Relaxed structures: Y10Ge3Si3

In Y10Ge3Si3, every Y atom was replaced by Sc or La. Each began in the structure of Y10Ge3Si3, and the atoms and the lattice relaxed within its symmetry.

La10Ge3Si3 (P-62m), held on the lattice of Y10Ge3Si3, relaxed in PBE (Quantum ESPRESSO):
{"group": "P-62m", "cell": {"a": 8.48, "c": 6.405}, "sites": [["Ge", "3f", 0, 0.3981, 0], ["La", "3f", 0, 0.7523, 0], ["La", "3g", 0, 0.2345, 0.5], ["La", "4h", "1/3", "2/3", 0.2705], ["Si", "3g", 0, 0.6016, 0.5]]}
